Relaxed structures: AgCuIn4

Films of AgCuIn4 with (100) faces were cut to different thicknesses. Each has the bulk's composition, and bare surfaces. The in-plane lattice was held at the bulk's, and all atoms relaxed.

The (100) surface of AgCuIn4 (I422), 6.8 Å film, relaxed in PBEsol (Quantum ESPRESSO):
12
Lattice="6.7601 0 0 0 5.3417 0 0 0 18.5272" pbc="T T F"
In 1.228 1.111 6.502
In 5.532 4.231 6.502
Ag 3.38 2.671 7.554
Cu 3.38 0 7.9
In 5.667 1.347 8.551
In 1.093 3.995 8.551
In 2.287 1.324 9.976
In 4.473 4.017 9.976
Cu 0 2.671 10.627
Ag 0 0 10.974
In 4.608 1.56 12.025
In 2.152 3.782 12.025

The (100) surface of AgCuIn4 (I422), 10.2 Å film, relaxed in PBEsol (Quantum ESPRESSO):
18
Lattice="6.7601 0 0 0 5.3417 0 0 0 21.9144" pbc="T T F"
In 1.249 0.95 6.571
In 5.511 4.392 6.571
Ag 3.38 2.671 7.509
Cu 3.38 0 7.919
In 5.68 1.434 8.624
In 1.08 3.907 8.624
In 2.264 1.366 9.958
In 4.496 3.976 9.958
Ag 0 0 10.957
Cu 0 2.671 10.957
In 4.496 1.366 11.957
In 2.264 3.976 11.957
In 1.08 1.434 13.29
In 5.68 3.907 13.29
Cu 3.38 0 13.995
Ag 3.38 2.671 14.406
In 5.511 0.95 15.344
In 1.249 4.392 15.344

The (100) surface of AgCuIn4 (I422), 13.5 Å film, relaxed in PBEsol (Quantum ESPRESSO):
24
Lattice="6.7601 0 0 0 5.3417 0 0 0 25.3016" pbc="T T F"
In 1.261 0.982 6.506
In 5.499 4.36 6.506
Ag 3.38 2.671 7.513
Cu 3.38 0 7.868
In 5.706 1.405 8.606
In 1.054 3.936 8.606
In 2.25 1.365 9.895
In 4.51 3.976 9.895
Ag 0 0 10.998
Cu 0 2.671 10.952
In 4.44 1.326 11.977
In 2.321 4.016 11.977
In 1.059 1.345 13.325
In 5.701 3.997 13.325
Cu 3.38 0 14.349
Ag 3.38 2.671 14.303
In 5.63 1.306 15.407
In 1.13 4.036 15.407
In 2.326 1.265 16.695
In 4.434 4.076 16.695
Cu 0 2.671 17.434
Ag 0 0 17.789
In 4.641 1.689 18.795
In 2.119 3.653 18.795
